Orthorhombic SrTa4V2O16 from first principles

The starting structure is that of BaTa6O16 (Amm2), with the Ta on one of its sites replaced by V, and Ba replaced by Sr.

Method
VASP relaxed the atoms and the lattice in PBE+U, with PBE PAW potentials (O, V_pv, Sr_sv, Ta_pv), a 520 eV cutoff, Gaussian smearing of 0.05 eV, U = 3.25 eV on V d and 6×3×3 k-points along the computed cell's own vectors. r2SCAN was run once at that geometry, with no U, from the same starting spins. The spins are collinear and spin–orbit coupling is left out, so no moment has an orbital part. An atom's moment is the part within a sphere round it, so the atoms' moments needn't add up to the cell's.

Computing times, on virtual CPUs of a shared server
Method | k-points | Work | Runs | Total CPU time
PBE+U (VASP) | 6×3×3 | 1 cell of 23 atoms, relaxed | 4 | 69 min
r2SCAN (VASP) | 6×3×3 | 1 cell of 23 atoms, fixed geometry | 1 | 48 min
A total includes any relaxation, mostly from another method's geometry, and further runs for band edges, spin states, other properties or references, whose cells and meshes can differ.

A machine-learned potential finds that the relaxed structure, once disturbed, distorts and gains about 43 meV per atom or more. The PBE+U formation energy is against the pure elements, each relaxed by the same method but with no U on V. It includes the fitted corrections of Wang et al. (2021) that the Materials Project uses: −0.687 eV for each O and −1.700 eV for each V. In a test on known compounds, such values lay typically 0.05 eV per atom from measured enthalpies, and over 0.18 in one case of ten. It doesn't show whether the crystal is stable against other compounds.

Results
Net spin moment of the 23-atom cell: PBE+U gives 0.00 μB, r2SCAN gives 0.00 μB
Formation energy: PBE+U gives −3.029 eV/atom
Volume: PBE+U gives 12.60 Å³ per atom

In PBE+U the state given has no atom with a moment of 0.1 μB or more, and a gap at the computed k-points. Its spins started with sizes of 3 μB on V. The crystal was first relaxed from a start with parallel spins, and one other pattern of signs was then tried at that geometry. That ended with much the same moments as the first. An order that wasn't tried may lie lower. The relaxation kept the symmetry of the atoms and their starting spins. Any distortions of under 0.02 Å were then averaged out.

Structure
The crystal is orthorhombic (Amm2). Its 23-atom cell in fractional coordinates:
a, b, c = 3.832, 8.989, 8.989 Å; α, β, γ = 69.39°, 90°, 90°
O 0 0.5554 0.824
O 0 0.2465 0.8561
O 0 0.0166 0.7677
O 0 0.824 0.5554
O 0 0.4862 0.4862
O 0 0.1586 0.4601
O 0 0.8561 0.2465
O 0 0.4601 0.1586
O 0 0.1494 0.1494
O 0 0.7677 0.0166
O 0.5 0.2862 0.6318
O 0.5 0.3688 0.001
O 0.5 0.9986 0.9986
O 0.5 0.7752 0.7752
O 0.5 0.001 0.3688
O 0.5 0.6318 0.2862
V 0 0.3709 0.0024
V 0 0.0024 0.3709
Sr 0.5 0.5988 0.5988
Ta 0 0.0126 0.0126
Ta 0 0.791 0.791
Ta 0 0.2499 0.6221
Ta 0 0.6221 0.2499

Spin moments in μB, in the same order of atoms:
PBE+U: 0.00 0.00 0.00 0.00 0.00 0.00 0.00 0.00 0.00 0.00 0.00 0.00 0.00 0.00 0.00 0.00 0.00 0.00 0.00 0.00 0.00 0.00 0.00
r2SCAN: 0.00 0.00 0.00 0.00 0.00 0.00 0.00 0.00 0.00 0.00 0.00 0.00 0.00 0.00 0.00 0.00 0.00 0.00 0.00 0.00 0.00 0.00 0.00